Relaxed structures from a DFT study of a vacancy on O's site in ZnInGaO4 (R3m); ordered model, (3 Ga + 1 Zn)-coordinated O site

They can include metastable forms, forms that only their symmetry keeps from distorting, and reference structures, such as a clean host or a free molecule. Many lattices were held, and may come from another functional.

A supercell with the defect (9 Ga, 9 In, 35 O and 9 Zn atoms, charge +2), relaxed in r2SCAN:
62
Lattice="-4.9757 -8.6182 0 -9.9514 0 0 3.3171 -3.8303 -8.603" pbc="T T T"
O -8.302 -10.537 -8.063
O -3.307 -7.653 -8.07
O -0.009 -7.653 -8.059
O -1.658 -4.796 -8.059
O -4.968 -10.537 -8.04
O -6.634 -7.651 -8.04
O -1.661 -10.626 -7.915
O -5.058 -4.743 -7.914
O 1.75 -4.735 -7.892
Ga -8.281 -10.527 -6.083
Ga -4.994 -10.527 -6.077
Ga -11.611 -10.305 -6.061
O -6.639 -9.58 -6.099
O -9.918 -9.535 -6.096
O -3.354 -9.531 -6.09
Ga -9.966 -7.657 -6.072
Ga -6.638 -7.681 -6.077
Ga -3.303 -7.653 -6.085
O -8.319 -6.759 -6.086
O -4.955 -6.759 -6.09
O -1.658 -6.704 -6.087
Ga -4.778 -4.904 -6.06
Ga -1.662 -4.803 -6.072
O -3.264 -3.823 -6.096
O -0.06 -3.827 -6.086
Ga -8.495 -4.906 -6.042
O -8.207 -4.74 -4.207
O -5.077 -4.736 -4.231
O -6.639 -2.031 -4.231
O -9.962 -7.664 -4.101
O -6.641 -7.655 -4.13
O -3.306 -7.654 -4.118
O -1.667 -4.796 -4.101
O -3.326 -1.921 -4.132
O 0.002 -1.925 -4.13
In -13.277 -9.58 -3.084
In -6.638 -9.579 -3.065
In -4.983 -6.71 -3.083
In -9.936 -9.578 -3.048
In -11.613 -6.705 -3.026
In -8.285 -6.72 -3.04
In -9.962 -3.816 -3.039
In -6.639 -3.834 -2.971
In -3.311 -3.817 -3.048
O -11.625 -8.669 -1.997
O -8.271 -8.631 -1.965
O -4.975 -8.619 -2
O -6.617 -5.756 -1.982
O -9.915 -5.725 -2.004
O -3.368 -5.733 -1.997
O -8.293 -2.853 -1.982
O -4.976 -2.873 -2.015
O -1.658 -2.849 -1.965
Zn -4.976 -8.617 -0.083
Zn -11.596 -8.612 -0.02
Zn -8.296 -8.609 -0.003
Zn -9.945 -5.741 -0.017
Zn -6.648 -5.746 -0.006
Zn -3.307 -5.733 -0.02
Zn -11.605 -2.878 -0.003
Zn -8.302 -2.883 -0.006
Zn -4.967 -2.866 -0.037

A supercell with the defect (25 Ga, 25 In, 99 O and 25 Zn atoms, charge +2), relaxed in r2SCAN:
174
Lattice="-8.2929 -4.7879 8.603 0 9.5758 8.603 -8.2929 4.7879 -8.603" pbc="T T T"
Ga -10.206 3.684 -6.047
Ga -6.38 3.683 -6.047
Ga -8.293 6.997 -6.047
O -9.867 3.879 -4.231
O -6.719 3.879 -4.231
O -8.293 6.605 -4.231
In -9.95 1.893 -3.06
In -6.636 1.893 -3.059
In -11.628 4.8 -3.059
In -4.958 4.8 -3.059
In -9.972 7.67 -3.059
In -6.615 7.67 -3.059
In -13.278 1.91 -3.019
In -3.308 1.91 -3.019
In -8.293 4.788 -2.984
In -8.293 10.544 -3.019
O -11.571 2.895 -2.015
O -8.293 2.87 -2.014
O -5.015 2.895 -2.015
O -9.954 5.747 -2.014
O -6.632 5.747 -2.014
O -8.293 8.573 -2.015
Zn -13.241 0.004 0.015
Zn -3.345 0.005 0.015
Zn -14.91 2.895 0.015
Zn -11.596 2.881 -0.021
Zn -8.293 2.863 -0.014
Zn -4.991 2.881 -0.021
Zn -1.676 2.895 0.015
Zn -9.96 5.75 -0.014
Zn -6.626 5.75 -0.014
Zn -8.293 8.601 -0.021
Zn -9.962 11.465 0.015
Zn -6.624 11.465 0.015
O -9.954 1.906 0.541
O -6.632 1.906 0.541
O -11.619 4.79 0.541
O -8.293 4.788 0.519
O -4.967 4.79 0.541
O -9.958 7.667 0.541
O -6.628 7.667 0.541
O -13.272 1.913 0.568
O -3.314 1.914 0.568
O -8.293 10.537 0.568
Ga -11.533 -0.978 2.535
Ga -8.293 -0.967 2.531
Ga -5.054 -0.978 2.535
O -13.168 0 2.519
O -9.925 0.005 2.512
O -6.661 0.005 2.511
O -3.418 0 2.519
Ga -13.238 1.933 2.529
Ga -9.943 1.919 2.521
Ga -6.643 1.919 2.521
Ga -3.348 1.933 2.529
O -11.595 2.882 2.501
O -8.293 2.877 2.486
O -4.991 2.882 2.501
O -14.877 2.96 2.519
O -1.709 2.96 2.519
Ga -11.603 4.794 2.521
Ga -8.293 4.788 2.508
Ga -4.983 4.794 2.521
Ga -14.907 4.866 2.535
Ga -1.679 4.866 2.535
O -9.948 5.743 2.486
O -6.638 5.743 2.486
O -13.251 5.766 2.512
O -3.335 5.766 2.511
Ga -13.277 7.665 2.532
Ga -9.953 7.651 2.521
Ga -6.633 7.651 2.521
Ga -3.309 7.665 2.532
O -11.619 8.593 2.511
O -8.293 8.6 2.5
O -4.967 8.593 2.511
Ga -11.667 10.477 2.535
Ga -8.293 10.498 2.529
Ga -4.919 10.477 2.535
O -10.002 11.404 2.519
O -6.584 11.404 2.519
O -11.595 -0.974 4.498
O -8.293 -0.961 4.497
O -4.991 -0.974 4.498
O -13.275 1.912 4.467
O -9.951 1.911 4.473
O -6.635 1.911 4.473
O -3.311 1.912 4.467
O -14.934 4.809 4.498
O -11.614 4.79 4.473
O -8.293 4.788 4.461
O -4.972 4.79 4.473
O -1.652 4.809 4.498
O -13.271 7.662 4.497
O -9.956 7.662 4.473
O -6.63 7.662 4.473
O -3.315 7.662 4.497
O -11.632 10.528 4.498
O -8.293 10.54 4.467
O -4.954 10.528 4.498
In -11.595 2.881 5.548
In -8.293 2.878 5.541
In -4.991 2.881 5.548
In -9.947 5.743 5.541
In -6.639 5.743 5.541
In -8.293 8.601 5.548
In -8.293 -2.869 5.552
In -9.943 0.003 5.571
In -6.643 0.003 5.571
In -13.262 5.751 5.571
In -3.324 5.751 5.571
In -14.924 8.617 5.552
In -11.612 8.609 5.571
In -4.974 8.609 5.571
In -1.662 8.617 5.552
O -11.611 0.965 6.611
O -8.293 0.968 6.619
O -4.975 0.965 6.611
O -13.263 3.826 6.611
O -9.946 3.834 6.609
O -6.64 3.834 6.609
O -3.323 3.826 6.611
O -11.601 6.698 6.619
O -8.293 6.696 6.609
O -4.985 6.698 6.619
O -9.945 9.573 6.611
O -6.641 9.573 6.611
O -9.939 -1.923 6.66
O -6.648 -1.923 6.66
O -14.928 6.718 6.66
O -1.658 6.718 6.66
O -13.282 9.568 6.66
O -3.304 9.568 6.66
Zn -11.607 0.974 8.584
Zn -8.293 0.987 8.585
Zn -4.979 0.974 8.584
Zn -13.253 3.825 8.584
Zn -9.943 3.836 8.578
Zn -6.643 3.835 8.578
Zn -3.333 3.825 8.584
Zn -11.585 6.688 8.585
Zn -8.293 6.693 8.578
Zn -5.001 6.688 8.585
Zn -9.939 9.564 8.584
Zn -6.647 9.565 8.584
O -9.941 0.017 9.161
O -6.645 0.017 9.161
O -11.595 2.882 9.158
O -8.293 2.887 9.17
O -4.991 2.882 9.158
O -13.249 5.746 9.16
O -9.939 5.738 9.17
O -6.647 5.738 9.17
O -3.337 5.746 9.16
O -11.601 8.601 9.161
O -8.293 8.601 9.158
O -4.986 8.601 9.16
O -8.293 -2.962 9.323
O -15.005 8.663 9.323
O -1.581 8.663 9.323
O -8.293 0.981 11.128
Ga -8.293 2.89 11.14
O -9.95 3.831 11.145
O -6.636 3.831 11.145
Ga -9.937 5.737 11.14
Ga -6.649 5.737 11.14
O -11.59 6.692 11.128
O -8.293 6.701 11.145
O -4.996 6.692 11.128
O -8.293 2.874 13.107
O -9.95 5.745 13.107
O -6.636 5.745 13.107
O -8.293 4.788 15.244
Zn -8.293 4.788 17.158

A supercell with the defect (9 Ga, 9 In, 35 O and 9 Zn atoms, charge +2), relaxed in HSE06:
62
Lattice="-4.9688 -8.6062 0 -9.9376 0 0 3.3125 -3.825 -8.6122" pbc="T T T"
O -8.29 -10.522 -8.055
O -3.301 -7.642 -8.067
O -0.01 -7.641 -8.056
O -1.655 -4.792 -8.056
O -4.96 -10.521 -8.032
O -6.624 -7.639 -8.032
O -1.658 -10.608 -7.901
O -5.048 -4.736 -7.901
O 1.744 -4.73 -7.878
Ga -8.267 -10.511 -6.079
Ga -4.988 -10.511 -6.073
Ga -11.595 -10.273 -6.058
O -6.63 -9.566 -6.091
O -9.903 -9.516 -6.088
O -3.35 -9.512 -6.084
Ga -6.628 -7.671 -6.073
Ga -9.951 -7.646 -6.07
Ga -3.299 -7.642 -6.082
O -8.31 -6.752 -6.077
O -4.944 -6.752 -6.084
O -1.656 -6.694 -6.078
Ga -4.756 -4.906 -6.058
Ga -1.659 -4.796 -6.07
O -3.255 -3.819 -6.089
O -0.064 -3.822 -6.077
Ga -8.498 -4.907 -6.039
O -8.197 -4.733 -4.214
O -5.068 -4.732 -4.238
O -6.631 -2.024 -4.238
O -9.948 -7.653 -4.095
O -6.63 -7.643 -4.125
O -3.302 -7.644 -4.11
O -1.664 -4.789 -4.095
O -3.32 -1.917 -4.128
O 0.004 -1.92 -4.125
In -13.259 -9.565 -3.082
In -9.921 -9.563 -3.051
In -6.628 -9.564 -3.064
In -4.975 -6.701 -3.082
In -3.305 -3.811 -3.051
In -11.596 -6.695 -3.031
In -8.273 -6.711 -3.042
In -9.948 -3.81 -3.042
In -6.629 -3.828 -2.988
O -11.607 -8.656 -2.005
O -8.258 -8.617 -1.972
O -4.968 -8.606 -1.998
O -9.9 -5.716 -2.012
O -6.608 -5.743 -1.994
O -3.362 -5.723 -2.005
O -8.278 -2.851 -1.994
O -4.971 -2.87 -2.03
O -1.654 -2.844 -1.972
Zn -4.97 -8.605 -0.072
Zn -11.58 -8.601 -0.018
Zn -8.285 -8.596 -0.001
Zn -9.931 -5.732 -0.015
Zn -6.639 -5.736 -0.007
Zn -3.302 -5.726 -0.018
Zn -11.588 -2.875 -0.001
Zn -8.289 -2.879 -0.007
Zn -4.962 -2.863 -0.042

A supercell with the defect (9 Ga, 9 In, 35 O and 9 Zn atoms, charge +2), relaxed in PBEsol:
62
Lattice="-4.9748 -8.6167 0 -9.9497 0 0 3.3166 -3.8296 -8.5971" pbc="T T T"
Zn -4.977 -12.437 -8.593
Zn -3.329 -9.574 -8.596
Zn -8.286 -6.706 -8.594
Zn -4.983 -6.71 -8.596
O -8.3 -10.535 -8.053
O -3.305 -7.651 -8.063
O -0.008 -7.651 -8.051
O -1.657 -4.795 -8.051
O -4.966 -10.534 -8.03
O -6.633 -7.648 -8.03
O -1.66 -10.621 -7.908
O -5.055 -4.742 -7.908
O 1.747 -4.735 -7.885
Ga -8.279 -10.524 -6.073
Ga -4.992 -10.524 -6.066
Ga -11.608 -10.305 -6.051
O -6.638 -9.578 -6.091
O -9.917 -9.532 -6.088
O -3.351 -9.528 -6.082
Ga -9.964 -7.654 -6.062
Ga -6.636 -7.679 -6.067
Ga -3.301 -7.651 -6.075
O -8.318 -6.756 -6.077
O -4.952 -6.756 -6.082
O -1.657 -6.702 -6.077
Ga -4.779 -4.901 -6.051
Ga -1.661 -4.802 -6.062
O -3.263 -3.823 -6.088
O -0.059 -3.826 -6.077
Ga -8.491 -4.903 -6.031
O -8.208 -4.74 -4.195
O -5.075 -4.735 -4.22
O -6.637 -2.029 -4.221
O -9.96 -7.662 -4.089
O -6.639 -7.653 -4.12
O -3.305 -7.652 -4.107
O -1.665 -4.795 -4.09
O -3.325 -1.92 -4.122
O 0.002 -1.924 -4.12
In -13.274 -9.578 -3.075
In -6.637 -9.576 -3.054
In -4.981 -6.707 -3.075
In -9.935 -9.576 -3.04
In -11.61 -6.703 -3.016
In -8.284 -6.718 -3.03
In -9.96 -3.815 -3.03
In -6.638 -3.833 -2.963
In -3.311 -3.816 -3.04
O -11.622 -8.666 -1.988
O -8.27 -8.629 -1.957
O -4.974 -8.616 -1.993
O -6.615 -5.755 -1.973
O -9.914 -5.724 -1.993
O -3.366 -5.732 -1.988
O -8.291 -2.851 -1.974
O -4.975 -2.872 -2.007
O -1.658 -2.848 -1.957
Zn -4.975 -8.615 -0.078
Zn -11.595 -8.612 -0.013
Zn -9.943 -5.739 -0.009
Zn -3.307 -5.732 -0.013
Zn -4.966 -2.865 -0.031
